Crystal record: Ta3NbMo2 (P4/mmm)

This crystal was derived from Ta3WMo2 (P4/mmm) by replacing W by Nb.

The geometry is from r2SCAN (our DFT code, 500 eV cutoff) under symmetry constraints. Values from the hybrid HSE06 (our DFT code) follow a separate relaxation.

Computing times, on virtual CPUs of a shared AMD EPYC server
Method | k-points | One run
r2SCAN (our DFT code) | 12×12×4 | 51 s on 1 CPU
SCAN (VASP) | 12×12×4 | not given
HSE06 (our DFT code) | 10×10×3 | 32 s on 4 CPUs
HISS+SOC (our DFT code) | 10×10×3 | 99 s on 12 CPUs
One run is the wall time to compute the 6-atom cell from scratch, at fixed geometry with those k-points, plus any analysis of its bands, orbitals and charges, which differs between methods.

The plasma energy is the unscreened one, from the bands' slopes on the Fermi surface, which was sampled on a fine grid of its own, and not on the k-mesh. It is not the plasmon's energy, which is shifted by transitions between bands. Among metals that have been measured, Drude fits to optical data mostly come within 10% of such values for simple and noble metals. They are up to about 40% lower for transition metals and their compounds, and lower still for strongly correlated ones. The mean over directions is a root mean square. Spin-orbit coupling can matter with Ta: in tests on metals with 5d elements, it lowered the plasma energy by 5% typically and 17% at most. The resistivity is only the part that phonons cause in a perfect, ordered crystal, by the Boltzmann equation with harmonic phonons and no thermal expansion. In tests, half of 74 compounds measured 1.1 to 2 times r2SCAN's value, or 1.2 to 2.1 times PBEsol's, in part from their defects. A quarter measured more, carbides often several times as much, and a few about a third less than was computed. Spin-orbit coupling is left out, and can matter with Ta: in tests with Ta, W, Re, Ir and Pt, leaving it out put the resistivity 4 to 36% low. The mean over directions is the inverse of the mean conductivity, and is near a polycrystal's value. HSE06 tends to make a metal's bands too wide and its moments too large, so a GGA is often nearer to measurement.

The crystal is tetragonal (P4/mmm). Its primitive cell in POSCAR format:
Ta3NbMo2
1.0
3.2293 0 0
0 3.2293 0
0 0 9.8394
Mo Ta Nb
2 3 1
Direct
0.5 0.5 0.1652
0.5 0.5 0.8348
0 0 0
0 0 0.3234
0 0 0.6766
0.5 0.5 0.5

At 0 K, r2SCAN finds no imaginary vibration in a supercell of 192 atoms.

Property | Method and value
Formation energy (eV/atom) | r2SCAN gives −0.129, HSE06 gives −0.141
Volume per atom (Å³) | r2SCAN gives 17.10, HSE06 gives 17.02
Resistivity from phonons at 300 K (mean over directions), in μΩ cm | r2SCAN gives 13.7
Drude plasma energy (mean over directions), in eV | r2SCAN gives 6.94

It has no band gap in r2SCAN, and the states at the Fermi level are mainly Ta d and Mo d. It has none in HSE06 or HISS+SOC either.